Relaxed structures: SrRuSi3

One point defect at a time was put into SrRuSi3: Si vacancy (4-fold site); Ru vacancy; Si-on-Ru antisite. The perfect cell has 25 atoms. Its lattice was held, and the atoms relaxed.

A neutral Si vacancy (4-fold site) in SrRuSi3 (I4mm), 25-atom cell, relaxed in r2SCAN:
24
Lattice="6.3464 -2.1155 5.0703 -6.3464 2.1155 5.0703 -2.1155 -6.3464 5.0703" pbc="T T T"
Si 0.033 -2.102 2.428
Si -2.115 -0.041 2.446
Ru 0 0 3.556
Sr -2.152 -2.085 5.028
Sr 2.124 -2.116 5.111
Si -4.253 0.032 5.946
Si -0.122 -4.215 6.02
Si 0 0 6.008
Si -0.001 -6.306 7.517
Si -2.148 -4.244 7.498
Si -4.231 -2.115 7.498
Si -0.018 -2.156 7.56
Si -2.152 -0.04 7.56
Ru 2.113 -6.419 8.617
Ru 2.118 -2.043 8.617
Ru -6.309 -2.082 8.655
Ru -2.153 -2.148 8.655
Sr 0.036 -4.261 10.099
Sr 0 0 10.085
Sr -4.24 -4.23 10.181
Si 2.138 -6.378 11.017
Si -1.993 -2.131 11.09
Si 0.036 -6.306 12.63
Si -2.097 -4.19 12.631

A neutral Si vacancy (4-fold site) in SrRuSi3 (I4mm), 25-atom cell, relaxed in PBEsol:
24
Lattice="6.3038 -2.1013 5.0378 -6.3038 2.1013 5.0378 -2.1013 -6.3038 5.0378" pbc="T T T"
Si 0.035 -2.094 2.42
Si -2.099 -0.037 2.424
Ru 0 0 3.54
Sr -2.129 -2.073 5.008
Sr 2.111 -2.092 5.072
Si -4.222 0.028 5.9
Si -0.107 -4.189 5.972
Si 0 0 5.967
Si -4.203 -2.101 7.448
Si -0.002 -6.267 7.462
Si -2.136 -4.21 7.458
Si -0.02 -2.133 7.506
Si -2.131 -0.01 7.517
Ru 2.099 -6.322 8.559
Ru -6.268 -2.082 8.606
Ru -2.137 -2.121 8.606
Ru 2.104 -2.083 8.559
Sr 0.027 -4.231 10.046
Sr 0 0 10.03
Sr -4.212 -4.211 10.109
Si 2.121 -6.332 10.938
Si -1.995 -2.114 11.01
Si -2.082 -4.171 12.544
Si 0.029 -6.294 12.555

A neutral Ru vacancy in SrRuSi3 (I4mm), 25-atom cell, relaxed in r2SCAN:
{"group": "I4", "cell": {"a": 9.461, "c": 10.141}, "sites": [["Ru", "8c", 0.0997, 0.6899, 0.4509], ["Si", "2a", 0, 0, 0.237], ["Si", "4b", 0, 0.5, 0.3325], ["Si", "8c", 0.0934, 0.7039, 0.6866], ["Si", "8c", 0.1051, 0.2041, 0.3553], ["Si", "8c", 0.1075, 0.2042, 0.8317], ["Sr", "2a", 0, 0, 0.5919], ["Sr", "8c", 0.0943, 0.7142, 0.0965]]}

A neutral Ru vacancy in SrRuSi3 (I4mm), 25-atom cell, relaxed in PBEsol:
{"group": "I4", "cell": {"a": 9.397, "c": 10.076}, "sites": [["Ru", "8c", 0.1032, 0.689, 0.45], ["Si", "2a", 0, 0, 0.2351], ["Si", "4b", 0, 0.5, 0.332], ["Si", "8c", 0.0957, 0.705, 0.6847], ["Si", "8c", 0.1009, 0.1955, 0.8352], ["Si", "8c", 0.1049, 0.208, 0.354], ["Sr", "2a", 0, 0, 0.5867], ["Sr", "8c", 0.0957, 0.7113, 0.0991]]}

A neutral Si-on-Ru antisite in SrRuSi3 (I4mm), 25-atom cell, relaxed in r2SCAN:
{"group": "I4", "cell": {"a": 9.461, "c": 10.141}, "sites": [["Ru", "8c", 0.096, 0.7009, 0.4526], ["Si", "2a", 0, 0, 0.2044], ["Si", "2a", 0, 0, 0.9462], ["Si", "4b", 0, 0.5, 0.3432], ["Si", "8c", 0.0979, 0.7023, 0.694], ["Si", "8c", 0.1035, 0.2021, 0.3431], ["Si", "8c", 0.1094, 0.2131, 0.8365], ["Sr", "2a", 0, 0, 0.5988], ["Sr", "8c", 0.0958, 0.7033, 0.097]]}

A neutral Si-on-Ru antisite in SrRuSi3 (I4mm), 25-atom cell, relaxed in PBEsol:
{"group": "I4", "cell": {"a": 9.397, "c": 10.076}, "sites": [["Ru", "8c", 0.0966, 0.7004, 0.453], ["Si", "2a", 0, 0, 0.2033], ["Si", "2a", 0, 0, 0.9494], ["Si", "4b", 0, 0.5, 0.3428], ["Si", "8c", 0.0982, 0.7023, 0.6923], ["Si", "8c", 0.1031, 0.2022, 0.3434], ["Si", "8c", 0.1078, 0.2116, 0.8365], ["Sr", "2a", 0, 0, 0.5983], ["Sr", "8c", 0.0962, 0.703, 0.0977]]}
